Relaxed structures: Li2AuGa

In Li2AuGa, every Ga atom was replaced by In or Tl. Each began in the structure of Li2AuGa, and the atoms and the lattice relaxed within its symmetry.

Li2AuGa (F-43m), relaxed in PBEsol (VASP):
{"group": "F-43m", "cell": {"a": 6.138}, "sites": [["Au", "4c", 0.25, 0.25, 0.25], ["Ga", "4a", 0, 0, 0], ["Li", "4b", 0, 0, 0.5], ["Li", "4d", 0.25, 0.25, 0.75]]}

Li2AuGa (F-43m), relaxed in PW91 (Quantum ESPRESSO):
{"group": "F-43m", "cell": {"a": 6.24}, "sites": [["Au", "4c", 0.25, 0.25, 0.25], ["Ga", "4a", 0, 0, 0], ["Li", "4b", 0, 0, 0.5], ["Li", "4d", 0.25, 0.25, 0.75]]}

Li2AuGa (F-43m), relaxed in SCAN (VASP):
{"group": "F-43m", "cell": {"a": 6.104}, "sites": [["Au", "4c", 0.25, 0.25, 0.25], ["Ga", "4a", 0, 0, 0], ["Li", "4b", 0, 0, 0.5], ["Li", "4d", 0.25, 0.25, 0.75]]}

Li2AuTl (F-43m), unstable to distortion according to a learned potential, relaxed in PBEsol (VASP):
{"group": "F-43m", "cell": {"a": 6.533}, "sites": [["Au", "4c", 0.25, 0.25, 0.25], ["Li", "4b", 0, 0, 0.5], ["Li", "4d", 0.25, 0.25, 0.75], ["Tl", "4a", 0, 0, 0]]}

Li2AuTl (F-43m), unstable to distortion according to a learned potential, relaxed in PW91 (Quantum ESPRESSO):
{"group": "F-43m", "cell": {"a": 6.663}, "sites": [["Au", "4c", 0.25, 0.25, 0.25], ["Li", "4b", 0, 0, 0.5], ["Li", "4d", 0.25, 0.25, 0.75], ["Tl", "4a", 0, 0, 0]]}

Li2AuTl (F-43m), unstable to distortion according to a learned potential, relaxed in SCAN (VASP):
{"group": "F-43m", "cell": {"a": 6.5}, "sites": [["Au", "4c", 0.25, 0.25, 0.25], ["Li", "4b", 0, 0, 0.5], ["Li", "4d", 0.25, 0.25, 0.75], ["Tl", "4a", 0, 0, 0]]}

Li2AuTl (F-43m), unstable to distortion according to a learned potential, relaxed in PBE (SIESTA):
{"group": "F-43m", "cell": {"a": 6.645}, "sites": [["Au", "4c", 0.25, 0.25, 0.25], ["Li", "4b", 0, 0, 0.5], ["Li", "4d", 0.25, 0.25, 0.75], ["Tl", "4a", 0, 0, 0]]}
